Relaxed structures: In3AlN4

In In3AlN4, every In atom was replaced by Sc, Ga or Y. Each began in the structure of In3AlN4, and the atoms and the lattice relaxed within its symmetry.

In3AlN4 (Cm), relaxed in optB88-vdW (SIESTA):
{"group": "Cm", "cell": {"a": 12.794, "b": 3.469, "c": 6.033, "beta": 117.76}, "sites": [["Al", "2a", 0.2485, 0, 0.9107], ["In", "2a", 0.0059, 0.5, 0.8372], ["In", "2a", 0.2498, 0.5, 0.422], ["In", "2a", 0.4917, 0.5, 0.3268], ["N", "2a", 0.0597, 0.5, 0.2299], ["N", "2a", 0.0774, 0, 0.7374], ["N", "2a", 0.2958, 0.5, 0.1034], ["N", "2a", 0.3112, 0, 0.6726]]}

Sc3AlN4 (Cm), relaxed in r2SCAN (VASP):
{"group": "Cm", "cell": {"a": 10.9, "b": 3.587, "c": 6.333, "beta": 125.52}, "sites": [["Al", "2a", 0.2795, 0, 0.9393], ["N", "2a", 0.0293, 0.5, 0.1947], ["N", "2a", 0.0312, 0, 0.6966], ["N", "2a", 0.28, 0.5, 0.0944], ["N", "2a", 0.2801, 0, 0.6339], ["Sc", "2a", 0.0253, 0, 0.3595], ["Sc", "2a", 0.0345, 0.5, 0.8689], ["Sc", "2a", 0.28, 0.5, 0.4527]]}

Sc3AlN4 (started in Cm), relaxed in PBEsol (VASP) (doubtful: it relaxed to a cell whose proportions differ from the given one's by over 8%):
{"group": "Imm2", "cell": {"a": 3.571, "b": 8.808, "c": 6.304}, "sites": [["Al", "2b", 0, 0.5, 0.3394], ["N", "2a", 0, 0, 0.6835], ["N", "2b", 0, 0.5, 0.648], ["N", "4d", 0, 0.2507, 0.3346], ["Sc", "2a", 0, 0, 0.3285], ["Sc", "4d", 0, 0.2459, 0.6657]]}

Ga3AlN4 (Cm), relaxed in optB88-vdW (SIESTA):
{"group": "Cm", "cell": {"a": 11.816, "b": 3.203, "c": 5.546, "beta": 117.98}, "sites": [["Al", "2a", 0.2499, 0, 0.5829], ["Ga", "2a", 0.2492, 0.5, 0.0823], ["Ga", "2a", 0.4978, 0.5, 0.6636], ["Ga", "2a", 0.4999, 0, 0.1678], ["N", "2a", 0.0602, 0.5, 0.893], ["N", "2a", 0.0656, 0, 0.3997], ["N", "2a", 0.3071, 0.5, 0.4812], ["N", "2a", 0.3102, 0, 0.9694]]}

Y3AlN4 (Cm), relaxed in r2SCAN (VASP):
{"group": "Cm", "cell": {"a": 12.099, "b": 3.713, "c": 6.708, "beta": 123.38}, "sites": [["Al", "2a", 0.2402, 0, 0.8868], ["N", "2a", 0.043, 0, 0.6995], ["N", "2a", 0.0647, 0.5, 0.2354], ["N", "2a", 0.2745, 0.5, 0.0689], ["N", "2a", 0.295, 0, 0.672], ["Y", "2a", 0.0059, 0, 0.3273], ["Y", "2a", 0.036, 0.5, 0.8812], ["Y", "2a", 0.2807, 0.5, 0.4689]]}

Y3AlN4 (Cm), relaxed in PBEsol (VASP):
{"group": "Cm", "cell": {"a": 11.984, "b": 3.696, "c": 6.678, "beta": 123.56}, "sites": [["Al", "2a", 0.2425, 0, 0.891], ["N", "2a", 0.0417, 0, 0.6993], ["N", "2a", 0.0634, 0.5, 0.2334], ["N", "2a", 0.2752, 0.5, 0.0724], ["N", "2a", 0.2931, 0, 0.6671], ["Y", "2a", 0.0081, 0, 0.3308], ["Y", "2a", 0.035, 0.5, 0.88], ["Y", "2a", 0.281, 0.5, 0.466]]}

Y3AlN4 (Cm), relaxed in optB88-vdW (SIESTA):
{"group": "Cm", "cell": {"a": 12.157, "b": 3.735, "c": 6.713, "beta": 123.29}, "sites": [["Al", "2a", 0.2421, 0, 0.8898], ["N", "2a", 0.0425, 0, 0.6991], ["N", "2a", 0.0639, 0.5, 0.2347], ["N", "2a", 0.2753, 0.5, 0.0747], ["N", "2a", 0.2959, 0, 0.6698], ["Y", "2a", 0.0059, 0, 0.3274], ["Y", "2a", 0.0346, 0.5, 0.8789], ["Y", "2a", 0.2798, 0.5, 0.4656]]}

Ga3AlN4 (Cm), held on the lattice of In3AlN4, relaxed in r2SCAN (VASP):
{"group": "Cm", "cell": {"a": 12.605, "b": 3.424, "c": 5.955, "beta": 117.85}, "sites": [["Al", "2a", 0.2495, 0, 0.9159], ["Ga", "2a", 0.0004, 0.5, 0.8335], ["Ga", "2a", 0.2492, 0.5, 0.4168], ["Ga", "2a", 0.4988, 0.5, 0.3319], ["N", "2a", 0.0603, 0.5, 0.2273], ["N", "2a", 0.0652, 0, 0.7313], ["N", "2a", 0.307, 0.5, 0.1324], ["N", "2a", 0.3096, 0, 0.6509]]}

Ga3AlN4 (Cm), held on the lattice of In3AlN4, relaxed in PBEsol (VASP):
{"group": "Cm", "cell": {"a": 12.586, "b": 3.418, "c": 5.94, "beta": 117.85}, "sites": [["Al", "2a", 0.2504, 0.5, 0.0838], ["Ga", "2a", 0.0014, 0, 0.6681], ["Ga", "2a", 0.2507, 0, 0.5832], ["Ga", "2a", 0.4996, 0, 0.1666], ["N", "2a", 0.1902, 0.5, 0.3499], ["N", "2a", 0.1926, 0, 0.8663], ["N", "2a", 0.4353, 0.5, 0.2692], ["N", "2a", 0.4398, 0, 0.7728]]}

Ga3AlN4 (Cm), held on the lattice of In3AlN4, relaxed in optB88-vdW (SIESTA):
{"group": "Cm", "cell": {"a": 12.792, "b": 3.469, "c": 6.033, "beta": 117.76}, "sites": [["Al", "2a", 0.2495, 0, 0.9161], ["Ga", "2a", 0.0005, 0.5, 0.8334], ["Ga", "2a", 0.2492, 0.5, 0.417], ["Ga", "2a", 0.4985, 0.5, 0.3318], ["N", "2a", 0.0602, 0.5, 0.2272], ["N", "2a", 0.0659, 0, 0.7318], ["N", "2a", 0.3066, 0.5, 0.1309], ["N", "2a", 0.3097, 0, 0.6518]]}
